Relaxed structures: MgHgSeTe

The amount of Tl in MgHgSeTe was varied, by putting it in place of one Hg atom in cells of 28 and 16 atoms. In each cell the atoms and the lattice relaxed.

Tl substituting for Hg in MgHgSeTe (R3m), 14.3% Tl, spin-polarized, relaxed in PBEsol:
{"group": "R3", "cell": {"a": 11.739, "c": 21.717}, "sites": [["Hg", "9b", 0.0499, 0.8116, 0.6613], ["Hg", "9b", 0.1436, 0.43, 0.9934], ["Mg", "3a", 0, 0, 0.5085], ["Mg", "9b", 0.0486, 0.8086, 0.1775], ["Mg", "9b", 0.1409, 0.4263, 0.5056], ["Se", "3a", 0, 0, 0.8588], ["Se", "9b", 0.0492, 0.811, 0.5384], ["Se", "9b", 0.1434, 0.4282, 0.8706], ["Te", "3a", 0, 0, 0.3778], ["Te", "9b", 0.0501, 0.8024, 0.0482], ["Te", "9b", 0.1424, 0.4267, 0.3763], ["Tl", "3a", 0, 0, 0.991]]}

Tl substituting for Hg in MgHgSeTe (R3m), 25% Tl, relaxed in PBEsol:
{"group": "R3m", "cell": {"a": 8.861, "c": 21.915}, "sites": [["Hg", "9b", 0.1667, 0.3335, 0.3299], ["Mg", "3a", 0, 0, 0.5095], ["Mg", "9b", 0.1697, 0.3394, 0.8412], ["Se", "3a", 0, 0, 0.8528], ["Se", "9b", 0.1668, 0.3335, 0.2073], ["Te", "3a", 0, 0, 0.3798], ["Te", "9b", 0.0015, 0.5008, 0.38], ["Tl", "3a", 0, 0, 0.9826]]}
